Relaxed structures: Ti2FeCo

In Ti2FeCo, every Ti atom was replaced by Sc, V, Zr or Hf. Each began in the structure of Ti2FeCo, and the atoms and the lattice relaxed within its symmetry.

V2FeCo (P4/mmm), held on the lattice of Ti2FeCo, spin-polarized, relaxed in PBEsol (VASP):
{"group": "P4/mmm", "cell": {"a": 2.925, "c": 5.85}, "sites": [["Co", "1d", 0.5, 0.5, 0.5], ["Fe", "1c", 0.5, 0.5, 0], ["V", "2g", 0, 0, 0.2453]]}
